Relaxed structures: PdZn7

In PdZn7, every Zn atom was replaced by Ga, Ag or Au. Each began in the structure of PdZn7, and the atoms and the lattice relaxed within its symmetry.

PdZn7 (Fm-3m), relaxed in SG4 (VASP):
{"group": "Fm-3m", "cell": {"a": 7.607}, "sites": [["Pd", "4a", 0, 0, 0], ["Zn", "4b", 0, 0, 0.5], ["Zn", "24d", 0, 0.25, 0.25]]}

PdZn7 (Fm-3m), relaxed in optB86b-vdW (VASP):
{"group": "Fm-3m", "cell": {"a": 7.688}, "sites": [["Pd", "4a", 0, 0, 0], ["Zn", "4b", 0, 0, 0.5], ["Zn", "24d", 0, 0.25, 0.25]]}

PdZn7 (Fm-3m), relaxed in TPSS (VASP):
{"group": "Fm-3m", "cell": {"a": 7.602}, "sites": [["Pd", "4a", 0, 0, 0], ["Zn", "4b", 0, 0, 0.5], ["Zn", "24d", 0, 0.25, 0.25]]}

PdGa7 (Fm-3m), unstable to distortion according to a learned potential, relaxed in PBEsol (our DFT code):
{"group": "Fm-3m", "cell": {"a": 8.075}, "sites": [["Ga", "4b", 0, 0, 0.5], ["Ga", "24d", 0, 0.25, 0.25], ["Pd", "4a", 0, 0, 0]]}

PdGa7 (Fm-3m), unstable to distortion according to a learned potential, relaxed in SG4 (VASP):
{"group": "Fm-3m", "cell": {"a": 8.052}, "sites": [["Ga", "4b", 0, 0, 0.5], ["Ga", "24d", 0, 0.25, 0.25], ["Pd", "4a", 0, 0, 0]]}

PdGa7 (Fm-3m), unstable to distortion according to a learned potential, relaxed in optB86b-vdW (VASP):
{"group": "Fm-3m", "cell": {"a": 8.173}, "sites": [["Ga", "4b", 0, 0, 0.5], ["Ga", "24d", 0, 0.25, 0.25], ["Pd", "4a", 0, 0, 0]]}

PdGa7 (Fm-3m), unstable to distortion according to a learned potential, relaxed in TPSS (VASP):
{"group": "Fm-3m", "cell": {"a": 8.123}, "sites": [["Ga", "4b", 0, 0, 0.5], ["Ga", "24d", 0, 0.25, 0.25], ["Pd", "4a", 0, 0, 0]]}

PdGa7 (Fm-3m), unstable to distortion according to a learned potential, relaxed in HSE06 (our DFT code):
{"group": "Fm-3m", "cell": {"a": 8.147}, "sites": [["Ga", "4b", 0, 0, 0.5], ["Ga", "24d", 0, 0.25, 0.25], ["Pd", "4a", 0, 0, 0]]}

PdAg7 (Fm-3m), relaxed in PBEsol (our DFT code):
{"group": "Fm-3m", "cell": {"a": 8.053}, "sites": [["Ag", "4b", 0, 0, 0.5], ["Ag", "24d", 0, 0.25, 0.25], ["Pd", "4a", 0, 0, 0]]}

PdAg7 (Fm-3m), relaxed in SG4 (VASP):
{"group": "Fm-3m", "cell": {"a": 8.053}, "sites": [["Ag", "4b", 0, 0, 0.5], ["Ag", "24d", 0, 0.25, 0.25], ["Pd", "4a", 0, 0, 0]]}

PdAg7 (Fm-3m), relaxed in optB86b-vdW (VASP):
{"group": "Fm-3m", "cell": {"a": 8.124}, "sites": [["Ag", "4b", 0, 0, 0.5], ["Ag", "24d", 0, 0.25, 0.25], ["Pd", "4a", 0, 0, 0]]}

PdAg7 (Fm-3m), relaxed in TPSS (VASP):
{"group": "Fm-3m", "cell": {"a": 8.117}, "sites": [["Ag", "4b", 0, 0, 0.5], ["Ag", "24d", 0, 0.25, 0.25], ["Pd", "4a", 0, 0, 0]]}

PdAg7 (Fm-3m), relaxed in HSE06 (our DFT code):
{"group": "Fm-3m", "cell": {"a": 8.21}, "sites": [["Ag", "4b", 0, 0, 0.5], ["Ag", "24d", 0, 0.25, 0.25], ["Pd", "4a", 0, 0, 0]]}

PdAu7 (Fm-3m), relaxed in SG4 (VASP):
{"group": "Fm-3m", "cell": {"a": 8.096}, "sites": [["Au", "4b", 0, 0, 0.5], ["Au", "24d", 0, 0.25, 0.25], ["Pd", "4a", 0, 0, 0]]}

PdAu7 (Fm-3m), relaxed in optB86b-vdW (VASP):
{"group": "Fm-3m", "cell": {"a": 8.182}, "sites": [["Au", "4b", 0, 0, 0.5], ["Au", "24d", 0, 0.25, 0.25], ["Pd", "4a", 0, 0, 0]]}

PdAu7 (Fm-3m), relaxed in TPSS (VASP):
{"group": "Fm-3m", "cell": {"a": 8.178}, "sites": [["Au", "4b", 0, 0, 0.5], ["Au", "24d", 0, 0.25, 0.25], ["Pd", "4a", 0, 0, 0]]}

PdAg7 (Fm-3m), held on the lattice of PdZn7, relaxed in r2SCAN (our DFT code):
{"group": "Fm-3m", "cell": {"a": 7.634}, "sites": [["Ag", "4b", 0, 0, 0.5], ["Ag", "24d", 0, 0.25, 0.25], ["Pd", "4a", 0, 0, 0]]}

PdAg7 (Fm-3m), held on the lattice of PdZn7, relaxed in PBEsol (our DFT code):
{"group": "Fm-3m", "cell": {"a": 7.599}, "sites": [["Ag", "4b", 0, 0, 0.5], ["Ag", "24d", 0, 0.25, 0.25], ["Pd", "4a", 0, 0, 0]]}

PdAg7 (Fm-3m), held on the lattice of PdZn7, relaxed in SG4 (VASP):
{"group": "Fm-3m", "cell": {"a": 7.607}, "sites": [["Ag", "4b", 0, 0, 0.5], ["Ag", "24d", 0, 0.25, 0.25], ["Pd", "4a", 0, 0, 0]]}

PdAg7 (Fm-3m), held on the lattice of PdZn7, relaxed in optB86b-vdW (VASP):
{"group": "Fm-3m", "cell": {"a": 7.688}, "sites": [["Ag", "4b", 0, 0, 0.5], ["Ag", "24d", 0, 0.25, 0.25], ["Pd", "4a", 0, 0, 0]]}

PdAg7 (Fm-3m), held on the lattice of PdZn7, relaxed in TPSS (VASP):
{"group": "Fm-3m", "cell": {"a": 7.602}, "sites": [["Ag", "4b", 0, 0, 0.5], ["Ag", "24d", 0, 0.25, 0.25], ["Pd", "4a", 0, 0, 0]]}

PdAg7 (Fm-3m), held on the lattice of PdZn7, relaxed in HSE06 (our DFT code):
{"group": "Fm-3m", "cell": {"a": 7.736}, "sites": [["Ag", "4b", 0, 0, 0.5], ["Ag", "24d", 0, 0.25, 0.25], ["Pd", "4a", 0, 0, 0]]}
